Relaxed structures: W2MoO9

In W2MoO9, every Mo atom was replaced by Cr or Te. Each began in the structure of W2MoO9, and the atoms and the lattice relaxed within its symmetry.

W2CrO9 (Cmmm), unstable to distortion according to a learned potential, relaxed in PBEsol (VASP):
{"group": "Cmmm", "cell": {"a": 7.381, "b": 12.345, "c": 3.762}, "sites": [["Cr", "2b", 0, 0.5, 0], ["O", "2c", 0, 0.5, 0.5], ["O", "4f", 0.25, 0.25, 0.5], ["O", "4i", 0, 0.2095, 0], ["O", "8p", 0.1695, 0.3959, 0], ["W", "4e", 0.25, 0.25, 0]]}

W2TeO9 (Cmmm), unstable to distortion according to a learned potential, relaxed in PBEsol (VASP):
{"group": "Cmmm", "cell": {"a": 7.395, "b": 12.689, "c": 3.804}, "sites": [["O", "2c", 0, 0.5, 0.5], ["O", "4f", 0.25, 0.25, 0.5], ["O", "4i", 0, 0.2147, 0], ["O", "8p", 0.1868, 0.3956, 0], ["Te", "2b", 0, 0.5, 0], ["W", "4e", 0.25, 0.25, 0]]}

W2CrO9 (Cmmm), held on the lattice of W2MoO9, relaxed in PBEsol (VASP):
{"group": "Cmmm", "cell": {"a": 7.407, "b": 12.797, "c": 3.803}, "sites": [["Cr", "2b", 0, 0.5, 0], ["O", "2c", 0, 0.5, 0.5], ["O", "4f", 0.25, 0.25, 0.5], ["O", "4i", 0, 0.2125, 0], ["O", "8p", 0.168, 0.3937, 0], ["W", "4e", 0.25, 0.25, 0]]}
